Relaxed structures: BaCaCdPAs

Films of BaCaCdPAs were cut with (010), (100) or (110) faces. Each has the bulk's composition, and bare surfaces. Indices refer to the conventional cell of the ordered crystal (Cmc21). The in-plane lattice was held at the bulk's, and all atoms relaxed.

The (010) surface of BaCaCdPAs (Cmc21), 8.6 Å film, relaxed in r2SCAN (VASP):
10
Lattice="7.1913 0 0 0 4.4008 0 0 0 19.9893" pbc="T T F"
Ba 0.005 2.2 6.684
P 3.163 2.2 7.137
Cd 2.502 0 8.227
As 6.875 0 8.913
Ca 4.779 2.2 9.52
Ca 1.183 2.2 10.469
As 3.279 0 11.077
Cd 6.097 0 11.763
P 6.759 2.2 12.853
Ba 3.601 2.2 13.305

The (010) surface of BaCaCdPAs (Cmc21), 8.6 Å film, relaxed in PBEsol (Quantum ESPRESSO):
10
Lattice="7.0933 0 0 0 4.357 0 0 0 19.9893" pbc="T T F"
Ba 0.016 2.179 6.717
P 3.129 2.179 7.164
Cd 2.461 0 8.261
As 6.769 0 8.923
Ca 4.712 2.179 9.526
Ca 1.166 2.179 10.463
As 3.223 0 11.067
Cd 6.008 0 11.728
P 6.676 2.179 12.826
Ba 3.562 2.179 13.272

The (100) surface of BaCaCdPAs (Cmc21), 8.7 Å film, relaxed in r2SCAN (VASP):
40
Lattice="7.1913 0 0 0 17.5097 0 0 0 19.5351" pbc="T T F"
P 6.546 6.456 6.408
P 2.95 11.053 6.408
As 6.912 1.12 6.523
Ba 3.711 5.199 6.463
Ba 0.115 12.311 6.463
As 3.317 16.39 6.523
Cd 2.331 1.316 6.581
Cd 5.926 16.193 6.581
Ca 1.284 8.458 6.85
Ca 4.879 9.051 6.85
Ba 0.058 3.695 8.382
Ba 3.654 13.815 8.382
P 3.233 3.01 8.518
P 6.828 14.5 8.518
Ca 4.83 0.68 8.625
Ca 1.235 16.829 8.625
As 3.292 7.582 8.775
As 6.887 9.928 8.775
Cd 6.047 7.019 8.878
Cd 2.452 10.491 8.878
Cd 2.452 1.736 10.657
Cd 6.047 15.774 10.657
As 6.887 1.173 10.76
As 3.292 16.337 10.76
Ca 1.235 8.074 10.91
Ca 4.83 9.435 10.91
P 6.828 5.745 11.017
P 3.233 11.765 11.017
Ba 3.654 5.06 11.153
Ba 0.058 12.45 11.153
Ca 4.879 0.296 12.685
Ca 1.284 17.213 12.685
Cd 5.926 7.439 12.954
As 3.317 7.635 13.012
As 6.912 9.875 13.012
Cd 2.331 10.071 12.954
P 2.95 2.299 13.127
Ba 0.115 3.556 13.072
Ba 3.711 13.954 13.072
P 6.546 15.211 13.127

The (110) surface of BaCaCdPAs (Cmc21), 12.7 Å film, relaxed in r2SCAN (VASP):
30
Lattice="7.1913 0 0 0 9.0271 0 0 0 25.4238" pbc="T T F"
Ca 1.038 8.605 6.761
P 6.79 6.323 6.976
Ba 3.769 5.697 7.149
As 6.918 1.602 8.24
Cd 2.341 2.063 8.428
As 3.285 8.573 8.665
Cd 5.977 8.013 8.791
Ba 0.016 4.603 9.569
P 3.329 3.964 9.781
Ca 4.89 1.597 10.462
Ca 1.164 0.473 10.838
P 6.704 7.296 11.33
Ba 3.571 6.7 11.463
Cd 2.435 3.263 12.226
As 6.935 2.582 12.478
As 3.34 0.674 12.945
Cd 6.031 9.019 13.197
Ba 7.167 5.582 13.961
P 3.109 4.986 14.094
Ca 4.759 2.783 14.586
Ca 1.294 1.659 14.961
P 6.925 8.319 15.643
Ba 3.612 7.68 15.855
Cd 2.382 4.27 16.633
As 6.88 3.709 16.759
Cd 5.936 1.192 16.996
As 3.322 1.653 17.184
Ba 0.174 6.586 18.275
P 3.194 5.96 18.448
Ca 4.633 3.677 18.663

The (110) surface of BaCaCdPAs (Cmc21), 12.7 Å film, relaxed in PBEsol (Quantum ESPRESSO):
30
Lattice="7.0933 0 0 0 8.8998 0 0 0 25.4238" pbc="T T F"
Ca 1.024 8.482 6.802
P 6.706 6.216 7.036
Ba 3.71 5.605 7.218
As 6.796 1.582 8.267
Cd 2.307 2.039 8.456
As 3.233 8.437 8.711
Cd 5.91 7.885 8.846
Ba 0.028 4.537 9.616
P 3.292 3.913 9.815
Ca 4.813 1.56 10.488
Ca 1.147 0.47 10.85
P 6.623 7.181 11.347
Ba 3.53 6.599 11.477
Cd 2.409 3.218 12.229
As 6.828 2.558 12.473
As 3.282 0.652 12.951
Cd 5.956 8.892 13.194
Ba 7.077 5.51 13.946
P 3.076 4.928 14.077
Ca 4.693 2.74 14.574
Ca 1.266 1.65 14.936
P 6.839 8.196 15.609
Ba 3.575 7.573 15.807
Cd 2.363 4.225 16.577
As 6.78 3.673 16.713
Cd 5.854 1.171 16.967
As 3.249 1.628 17.156
Ba 0.163 6.505 18.205
P 3.159 5.894 18.388
Ca 4.571 3.627 18.622
